Crystal record: CaPbPt6O8 (Pm-3)

This crystal was modelled from CaPt3O4 (Pm-3n) by replacing 50% of the Ca by Sr in an ordered pattern, then replacing Sr by Pb.

Method
Quantum ESPRESSO relaxed the cell in PBE, with GBRV 1.5 ultrasoft PBE pseudopotentials, cutoffs of 45 Ry for the orbitals and 360 Ry for the density, and Gaussian smearing of 0.1 eV. A copy was also relaxed with the machine-learned potential MACE-MPA-0 and PBEsol (VASP).

Computing times, on virtual CPUs of a shared server
Method | k-points | One run
PBE (Quantum ESPRESSO) | 5×5×5 | 2.4 min on 4 CPUs
PBEsol (VASP) | 5×5×5 | not given
r2SCAN (VASP) | 5×5×5 | not given
MACE-MPA-0 | n/a | under 1 s on 1 CPU
One run is the wall time to compute the 16-atom cell from scratch, at fixed geometry with those k-points, plus any analysis of its bands, orbitals and charges, which differs between methods.

The density of states is a broadened average over interpolated bands, and can be 20% or more from the value at the Fermi level itself.

Structure
data_CaPbPt6O8
_symmetry_space_group_name_H-M 'Pm-3'
_symmetry_Int_Tables_number 200
_cell_length_a 5.902
_cell_length_b 5.902
_cell_length_c 5.902
_cell_angle_alpha 90
_cell_angle_beta 90
_cell_angle_gamma 90
loop_
_atom_site_label
_atom_site_fract_x
_atom_site_fract_y
_atom_site_fract_z
O1 0.2597 0.2597 0.2597
Pb1 0 0 0
Ca1 0.5 0.5 0.5
Pt1 0 0.5 0.2529

Properties
Property | Method and value
Formation energy (eV/atom) | PBE gives −0.768, MACE-MPA-0 gives −0.918, PBEsol gives −0.868
Volume per atom (Å³) | PBE gives 12.85, MACE-MPA-0 gives 12.71, PBEsol gives 12.34
Bulk modulus (GPa) | MACE-MPA-0 gives 185
Density of states within 0.4 eV of E_F (states/eV per atom) | PBE gives 0.23, PBEsol gives 0.22

It has no band gap in PBE, and the states at the Fermi level are mainly Pt d.

Stability
At 0 K, MACE-MPA-0 finds no imaginary vibration at the zone centre.